Relaxed structures: BeGeN2

In BeGeN2, every Be atom was replaced by Mg or Cd. Each began in the structure of BeGeN2, and the atoms and the lattice relaxed within its symmetry.

BeGeN2 (I-42d), relaxed in MS1 (VASP):
{"group": "I-42d", "cell": {"a": 4.171, "c": 8.428}, "sites": [["Be", "4a", 0, 0, 0], ["Ge", "4b", 0, 0, 0.5], ["N", "8d", 0.2316, 0.75, 0.125]]}

MgGeN2 (I-42d), relaxed in MS1 (VASP):
{"group": "I-42d", "cell": {"a": 4.66, "c": 8.61}, "sites": [["Ge", "4b", 0, 0, 0.5], ["Mg", "4a", 0, 0, 0], ["N", "8d", 0.2114, 0.75, 0.625]]}
